Crystal record: U2Ni3Al (P63/mmc)

U2Ni3Al was derived from U2Co3Al (P63/mmc) by replacing Co by Ni.

Method
Structure relaxed by PBEsol in our DFT code. Also run on that structure: the hybrid HSE06 (our DFT code).

Computing times, on virtual CPUs of a shared AMD EPYC server
Method | k-points | One run
PBEsol (our DFT code) | 8×8×4 | 97 s on 2 CPUs
OFR2 (VASP) | 8×8×4 | not given
r2SCAN (our DFT code) | 8×8×4 | 2 min on 2 CPUs
HSE06 (our DFT code) | 8×8×4 | 4.7 min on 16 CPUs
One run is the wall time to compute the 12-atom cell from scratch, at fixed geometry with those k-points, plus any analysis of its bands, orbitals and charges, which differs between methods.

In compounds of U, Np and Pu the orbital moment opposes the spin and is usually the larger, so a spin moment doesn't compare with a measured moment. Several 5f metals to which DFT gives moments, such as δ-Pu and UAl2, really have no magnetic order. Spin-orbit coupling is strong in a 5f shell, and a method leaves it out unless its name or settings say otherwise. PBEsol: Without a Hubbard U, the 5f levels lie too near the Fermi level, and PBEsol's volumes for magnetic 5f compounds are typically 4 to 5% below the measured ones. HSE06: A partly filled 5f shell can settle in one of several states, which need not be the lowest, nor the same in every cell. HSE06 tends to make a metal's bands too wide and its moments too large, so a GGA is often nearer to measurement. The spins were started parallel, and another order may lie lower.

Structure
The crystal is hexagonal (P63/mmc). Its primitive cell in extended XYZ format, in Å:
12
Lattice="5.1439 0 0 -2.5719 4.4547 0 0 0 7.624" pbc="T T T"
Al 0 0 3.812
Al 0 0 0
Ni 1.244 3.688 5.718
Ni 2.572 2.921 1.906
Ni 3.816 0.767 1.906
Ni -1.244 3.688 5.718
Ni 0 1.534 5.718
Ni 1.328 0.767 1.906
U 2.572 1.485 4.404
U 0 2.97 0.592
U 0 2.97 3.22
U 2.572 1.485 7.032

Properties
Property | Method and value
Formation energy (eV/atom) | PBEsol gives −0.283
Spin moment per atom (μB) | PBEsol gives 0.34, HSE06 gives 0.67
Volume per atom (Å³) | PBEsol gives 14.56
Bulk modulus (GPa) | PBEsol gives 154

It has no band gap in PBEsol, and the states at the Fermi level are mainly U f. It has none in HSE06 either.

Stability
At 0 K, PBEsol finds no imaginary vibration at the zone centre, though the machine-learned potential SevenNet-0 finds it unstable, with imaginary vibration at the zone centre (down to 58i cm⁻¹).